Computed properties of TiNb4C2N3 (R3m)

This crystal was derived from HfNb4C2N3 (R3m; itself made from NbN by substitution) by replacing Hf by Ti.

Method
The geometry is from PBEsol (VASP, 520 eV cutoff) under symmetry constraints. Values from the machine-learned potential PET-MAD-S 1.6 follow a separate relaxation.

Computing times, on virtual CPUs of a shared server
Method | k-points | One run
PBEsol (VASP) | 12×12×12 | 2.9 min on 6 CPUs
PET-MAD-S 1.6 | n/a | under 1 s on 1 CPU
One run is the wall time to compute the 10-atom cell from scratch, at fixed geometry with those k-points, plus any analysis of its bands, orbitals and charges, which differs between methods.

A machine-learned potential finds that this structure, once disturbed, distorts and gains at least 10 meV per atom. The density of states is a broadened average over interpolated bands, and can be 20% or more from the value at the Fermi level itself. The formation energy's elemental references include diamond-cubic C.

Structure
The crystal is trigonal (R3m). Its primitive cell in POSCAR format:
TiNb4C2N3
1.0
1.5431 2.6728 0
-1.5431 2.6728 0
0 -1.7819 12.7302
C N Nb Ti
2 3 4 1
Direct
0.6017 0.6017 0.8051
0.3993 0.3993 0.198
0.9986 0.9986 0.9959
0.2005 0.2005 0.6014
0.8002 0.8002 0.4006
0.9021 0.9021 0.7062
0.5004 0.5004 0.5013
0.0983 0.0983 0.2949
0.6999 0.6999 0.0996
0.299 0.299 0.897

Properties
Formation energy (eV/atom): PBEsol gives −1.108, PET-MAD-S 1.6 gives −1.106
Volume per atom (Å³): PBEsol gives 10.50, PET-MAD-S 1.6 gives 10.88
Bulk modulus (GPa): PET-MAD-S 1.6 gives 247
Density of states at E_F (states/eV per atom): PBEsol gives 0.41

It has no band gap in PBEsol, and the states at the Fermi level are mainly Nb d.

Stability
At 0 K, PET-MAD-S 1.6 finds it unstable, with imaginary vibration in a supercell of 40 atoms (down to 250i cm⁻¹).